Relaxed structures: MgTiO3

In MgTiO3, one Mg atom in 8 was replaced by Al or Cu. All runs used one cell of 40 atoms, in which the atoms and the lattice relaxed.

Al substituting for Mg in MgTiO3 (R-3), 1 in 8, spin-polarized, relaxed in PBEsol (VASP):
{"group": "R3", "cell": {"a": 10.071, "c": 13.771}, "sites": [["Al", "3a", 0, 0, 0.3511], ["Mg", "3a", 0, 0, 0.6444], ["Mg", "9b", 0.1666, 0.3335, 0.9784], ["Mg", "9b", 0.1667, 0.3333, 0.6876], ["O", "9b", 0.0094, 0.3525, 0.2453], ["O", "9b", 0.0098, 0.823, 0.5807], ["O", "9b", 0.0128, 0.8601, 0.2533], ["O", "9b", 0.0183, 0.6786, 0.0882], ["O", "9b", 0.0198, 0.1781, 0.0871], ["O", "9b", 0.1592, 0.0114, 0.752], ["O", "9b", 0.1706, 0.4958, 0.0833], ["O", "9b", 0.1758, 0.6852, 0.5795], ["Ti", "3a", 0, 0, 0.1437], ["Ti", "3a", 0, 0, 0.8545], ["Ti", "9b", 0.0009, 0.5008, 0.1443], ["Ti", "9b", 0.1656, 0.832, 0.189]]}

Cu substituting for Mg in MgTiO3 (R-3), 1 in 8, spin-polarized, relaxed in PBEsol (VASP):
{"group": "R3", "cell": {"a": 10.092, "c": 13.846}, "sites": [["Cu", "3a", 0, 0, 0.3524], ["Mg", "3a", 0, 0, 0.6449], ["Mg", "9b", 0.1666, 0.3336, 0.6882], ["Mg", "9b", 0.1676, 0.8322, 0.9788], ["O", "9b", 0.0092, 0.8227, 0.5802], ["O", "9b", 0.0095, 0.3233, 0.5801], ["O", "9b", 0.0106, 0.8526, 0.2466], ["O", "9b", 0.0191, 0.6764, 0.087], ["O", "9b", 0.0198, 0.1762, 0.0868], ["O", "9b", 0.1577, 0.4821, 0.0868], ["O", "9b", 0.1578, 0.0109, 0.7532], ["O", "9b", 0.1757, 0.1569, 0.9133], ["Ti", "3a", 0, 0, 0.1448], ["Ti", "3a", 0, 0, 0.8558], ["Ti", "9b", 0.1658, 0.8324, 0.4778], ["Ti", "9b", 0.1666, 0.3346, 0.1886]]}
